Relaxed structures: MgCd3Zn2S6

Biaxial strain was applied to MgCd3Zn2S6 in the (11-20) plane. Positive strain is tensile. Indices refer to the conventional cell of the ordered crystal (P3m1). The atoms and the rest of the lattice relaxed, so that the only stress is the imposed one.

MgCd3Zn2S6 (P3m1), relaxed in HSE06 (VASP):
{"group": "P3m1", "cell": {"a": 4.025, "c": 19.82}, "sites": [["Cd", "1b", "1/3", "2/3", 0.6693], ["Cd", "1c", "2/3", "1/3", 0.4929], ["Cd", "1c", "2/3", "1/3", 0.8461], ["Mg", "1b", "1/3", "2/3", 0.321], ["S", "1b", "1/3", "2/3", 0.1287], ["S", "1b", "1/3", "2/3", 0.4443], ["S", "1b", "1/3", "2/3", 0.7975], ["S", "1c", "2/3", "1/3", 0.2823], ["S", "1c", "2/3", "1/3", 0.621], ["S", "1c", "2/3", "1/3", 0.9746], ["Zn", "1b", "1/3", "2/3", 0.01], ["Zn", "1c", "2/3", "1/3", 0.1639]]}

MgCd3Zn2S6 (P3m1), relaxed in r2SCAN (VASP):
{"group": "P3m1", "cell": {"a": 4.005, "c": 19.834}, "sites": [["Cd", "1b", "1/3", "2/3", 0.6701], ["Cd", "1c", "2/3", "1/3", 0.4932], ["Cd", "1c", "2/3", "1/3", 0.8473], ["Mg", "1b", "1/3", "2/3", 0.3204], ["S", "1b", "1/3", "2/3", 0.1284], ["S", "1b", "1/3", "2/3", 0.4434], ["S", "1b", "1/3", "2/3", 0.7978], ["S", "1c", "2/3", "1/3", 0.281], ["S", "1c", "2/3", "1/3", 0.6208], ["S", "1c", "2/3", "1/3", 0.9755], ["Zn", "1b", "1/3", "2/3", 0.0104], ["Zn", "1c", "2/3", "1/3", 0.1634]]}

MgCd3Zn2S6 (P3m1), -1% biaxial strain in the (11-20) plane, relaxed in HSE06 (VASP):
{"group": "Cm", "cell": {"a": 6.901, "b": 4.067, "c": 19.621, "beta": 90.0}, "sites": [["Cd", "2a", 0.1665, 0.5, 0.8458], ["Cd", "2a", 0.1666, 0.5, 0.4924], ["Cd", "2a", 0.3332, 0, 0.669], ["Mg", "2a", 0.3336, 0, 0.3206], ["S", "2a", 0.1696, 0.5, 0.9751], ["S", "2a", 0.1699, 0.5, 0.2828], ["S", "2a", 0.1699, 0.5, 0.6212], ["S", "2a", 0.3298, 0, 0.7978], ["S", "2a", 0.3299, 0, 0.4445], ["S", "2a", 0.3307, 0, 0.1292], ["Zn", "2a", 0.1658, 0.5, 0.1637], ["Zn", "2a", 0.3345, 0, 0.0097]]}

MgCd3Zn2S6 (P3m1), -1% biaxial strain in the (11-20) plane, relaxed in PBEsol (VASP):
{"group": "Cm", "cell": {"a": 6.827, "b": 4.026, "c": 19.495, "beta": 90.0}, "sites": [["Cd", "2a", 0.1661, 0.5, 0.4934], ["Cd", "2a", 0.1665, 0.5, 0.8466], ["Cd", "2a", 0.3335, 0, 0.6698], ["Mg", "2a", 0.3339, 0, 0.3203], ["S", "2a", 0.1698, 0.5, 0.9755], ["S", "2a", 0.1704, 0.5, 0.6216], ["S", "2a", 0.1705, 0.5, 0.2811], ["S", "2a", 0.3292, 0, 0.4448], ["S", "2a", 0.3295, 0, 0.7981], ["S", "2a", 0.3304, 0, 0.1285], ["Zn", "2a", 0.1658, 0.5, 0.1626], ["Zn", "2a", 0.3344, 0, 0.0094]]}

MgCd3Zn2S6 (P3m1), -1% biaxial strain in the (11-20) plane, relaxed in r2SCAN (VASP):
{"group": "Cm", "cell": {"a": 6.868, "b": 4.049, "c": 19.636, "beta": 90.0}, "sites": [["Cd", "2a", 0.1664, 0.5, 0.847], ["Cd", "2a", 0.1667, 0.5, 0.4927], ["Cd", "2a", 0.3338, 0, 0.6697], ["Mg", "2a", 0.3338, 0, 0.32], ["S", "2a", 0.1694, 0.5, 0.9759], ["S", "2a", 0.1702, 0.5, 0.2816], ["S", "2a", 0.1707, 0.5, 0.621], ["S", "2a", 0.3294, 0, 0.7981], ["S", "2a", 0.3297, 0, 0.4436], ["S", "2a", 0.3303, 0, 0.1288], ["Zn", "2a", 0.1655, 0.5, 0.1633], ["Zn", "2a", 0.3342, 0, 0.0101]]}

MgCd3Zn2S6 (P3m1), -2% biaxial strain in the (11-20) plane, relaxed in HSE06 (VASP):
{"group": "Cm", "cell": {"a": 6.831, "b": 4.113, "c": 19.423, "beta": 90.0}, "sites": [["Cd", "2a", 0.1659, 0.5, 0.4919], ["Cd", "2a", 0.1662, 0.5, 0.8454], ["Cd", "2a", 0.3335, 0, 0.6685], ["Mg", "2a", 0.334, 0, 0.3201], ["S", "2a", 0.1732, 0.5, 0.9755], ["S", "2a", 0.1736, 0.5, 0.2833], ["S", "2a", 0.174, 0.5, 0.6215], ["S", "2a", 0.3254, 0, 0.4447], ["S", "2a", 0.3257, 0, 0.7982], ["S", "2a", 0.3275, 0, 0.1297], ["Zn", "2a", 0.1648, 0.5, 0.1635], ["Zn", "2a", 0.3361, 0, 0.0095]]}

MgCd3Zn2S6 (P3m1), -2% biaxial strain in the (11-20) plane, relaxed in PBEsol (VASP):
{"group": "Cm", "cell": {"a": 6.758, "b": 4.075, "c": 19.299, "beta": 90.0}, "sites": [["Cd", "2a", 0.1649, 0.5, 0.4928], ["Cd", "2a", 0.1662, 0.5, 0.8462], ["Cd", "2a", 0.3338, 0, 0.6694], ["Mg", "2a", 0.3347, 0, 0.3198], ["S", "2a", 0.1743, 0.5, 0.9759], ["S", "2a", 0.1747, 0.5, 0.6219], ["S", "2a", 0.1749, 0.5, 0.2817], ["S", "2a", 0.324, 0, 0.445], ["S", "2a", 0.3252, 0, 0.7985], ["S", "2a", 0.3265, 0, 0.1289], ["Zn", "2a", 0.1641, 0.5, 0.1624], ["Zn", "2a", 0.3368, 0, 0.009]]}

MgCd3Zn2S6 (P3m1), -2% biaxial strain in the (11-20) plane, relaxed in r2SCAN (VASP):
{"group": "Cm", "cell": {"a": 6.798, "b": 4.098, "c": 19.437, "beta": 90.0}, "sites": [["Cd", "2a", 0.165, 0.5, 0.4921], ["Cd", "2a", 0.1653, 0.5, 0.8466], ["Cd", "2a", 0.3341, 0, 0.6692], ["Mg", "2a", 0.3338, 0, 0.3195], ["S", "2a", 0.1738, 0.5, 0.2821], ["S", "2a", 0.1744, 0.5, 0.9763], ["S", "2a", 0.1749, 0.5, 0.6213], ["S", "2a", 0.3241, 0, 0.4438], ["S", "2a", 0.3244, 0, 0.7984], ["S", "2a", 0.3277, 0, 0.1293], ["Zn", "2a", 0.1652, 0.5, 0.1631], ["Zn", "2a", 0.3372, 0, 0.0099]]}

MgCd3Zn2S6 (P3m1), -3% biaxial strain in the (11-20) plane, relaxed in HSE06 (VASP):
{"group": "Cm", "cell": {"a": 6.762, "b": 4.161, "c": 19.225, "beta": 90.0}, "sites": [["Cd", "2a", 0.1651, 0.5, 0.4913], ["Cd", "2a", 0.1657, 0.5, 0.845], ["Cd", "2a", 0.3348, 0, 0.668], ["Mg", "2a", 0.3343, 0, 0.3196], ["S", "2a", 0.1771, 0.5, 0.976], ["S", "2a", 0.1776, 0.5, 0.2839], ["S", "2a", 0.1792, 0.5, 0.6218], ["S", "2a", 0.3205, 0, 0.4449], ["S", "2a", 0.3212, 0, 0.7986], ["S", "2a", 0.3235, 0, 0.1302], ["Zn", "2a", 0.1631, 0.5, 0.1633], ["Zn", "2a", 0.3377, 0, 0.0091]]}

MgCd3Zn2S6 (P3m1), -3% biaxial strain in the (11-20) plane, relaxed in PBEsol (VASP):
{"group": "Cm", "cell": {"a": 6.689, "b": 4.126, "c": 19.102, "beta": 90.0}, "sites": [["Cd", "2a", 0.1621, 0.5, 0.4922], ["Cd", "2a", 0.164, 0.5, 0.8458], ["Cd", "2a", 0.3373, 0, 0.6688], ["Mg", "2a", 0.3361, 0, 0.3193], ["S", "2a", 0.1786, 0.5, 0.9764], ["S", "2a", 0.1802, 0.5, 0.2824], ["S", "2a", 0.1823, 0.5, 0.6221], ["S", "2a", 0.3171, 0, 0.4452], ["S", "2a", 0.3189, 0, 0.7988], ["S", "2a", 0.3223, 0, 0.1295], ["Zn", "2a", 0.1625, 0.5, 0.1623], ["Zn", "2a", 0.3386, 0, 0.0088]]}

MgCd3Zn2S6 (P3m1), -3% biaxial strain in the (11-20) plane, relaxed in r2SCAN (VASP):
{"group": "Cm", "cell": {"a": 6.729, "b": 4.15, "c": 19.239, "beta": 90.0}, "sites": [["Cd", "2a", 0.1638, 0.5, 0.4915], ["Cd", "2a", 0.1644, 0.5, 0.8461], ["Cd", "2a", 0.3375, 0, 0.6686], ["Mg", "2a", 0.3341, 0, 0.319], ["S", "2a", 0.1779, 0.5, 0.2829], ["S", "2a", 0.1787, 0.5, 0.9768], ["S", "2a", 0.1826, 0.5, 0.6215], ["S", "2a", 0.3186, 0, 0.444], ["S", "2a", 0.3192, 0, 0.7987], ["S", "2a", 0.3221, 0, 0.1299], ["Zn", "2a", 0.1618, 0.5, 0.1631], ["Zn", "2a", 0.3392, 0, 0.0097]]}

MgCd3Zn2S6 (P3m1), -3% biaxial strain in the (11-20) plane, other dimensions held, relaxed in HSE06 (VASP):
{"group": "Cm", "cell": {"a": 6.762, "b": 4.025, "c": 19.225, "beta": 90.0}, "sites": [["Cd", "2a", 0.1652, 0.5, 0.492], ["Cd", "2a", 0.1658, 0.5, 0.8464], ["Cd", "2a", 0.3345, 0, 0.6691], ["Mg", "2a", 0.3342, 0, 0.3198], ["S", "2a", 0.172, 0.5, 0.976], ["S", "2a", 0.1723, 0.5, 0.283], ["S", "2a", 0.1731, 0.5, 0.6211], ["S", "2a", 0.3265, 0, 0.4439], ["S", "2a", 0.327, 0, 0.7982], ["S", "2a", 0.3286, 0, 0.1297], ["Zn", "2a", 0.1654, 0.5, 0.1632], ["Zn", "2a", 0.3354, 0, 0.0094]]}

MgCd3Zn2S6 (P3m1), -3% biaxial strain in the (11-20) plane, other dimensions held, relaxed in PBEsol (VASP):
{"group": "Cm", "cell": {"a": 6.689, "b": 3.981, "c": 19.102, "beta": 90.0}, "sites": [["Cd", "2a", 0.1633, 0.5, 0.493], ["Cd", "2a", 0.1649, 0.5, 0.8473], ["Cd", "2a", 0.3356, 0, 0.67], ["Mg", "2a", 0.3353, 0, 0.3196], ["S", "2a", 0.173, 0.5, 0.9765], ["S", "2a", 0.1736, 0.5, 0.2813], ["S", "2a", 0.1743, 0.5, 0.6214], ["S", "2a", 0.3246, 0, 0.4441], ["S", "2a", 0.3261, 0, 0.7984], ["S", "2a", 0.3282, 0, 0.129], ["Zn", "2a", 0.1651, 0.5, 0.1621], ["Zn", "2a", 0.3361, 0, 0.0091]]}

MgCd3Zn2S6 (P3m1), -3% biaxial strain in the (11-20) plane, other dimensions held, relaxed in r2SCAN (VASP):
{"group": "Cm", "cell": {"a": 6.729, "b": 4.005, "c": 19.239, "beta": 90.0}, "sites": [["Cd", "2a", 0.1639, 0.5, 0.4922], ["Cd", "2a", 0.1641, 0.5, 0.8476], ["Cd", "2a", 0.3366, 0, 0.6697], ["Mg", "2a", 0.3347, 0, 0.3193], ["S", "2a", 0.1717, 0.5, 0.9768], ["S", "2a", 0.1729, 0.5, 0.2819], ["S", "2a", 0.1752, 0.5, 0.6207], ["S", "2a", 0.3252, 0, 0.4429], ["S", "2a", 0.3253, 0, 0.7983], ["S", "2a", 0.3294, 0, 0.1294], ["Zn", "2a", 0.1664, 0.5, 0.1629], ["Zn", "2a", 0.3348, 0, 0.01]]}
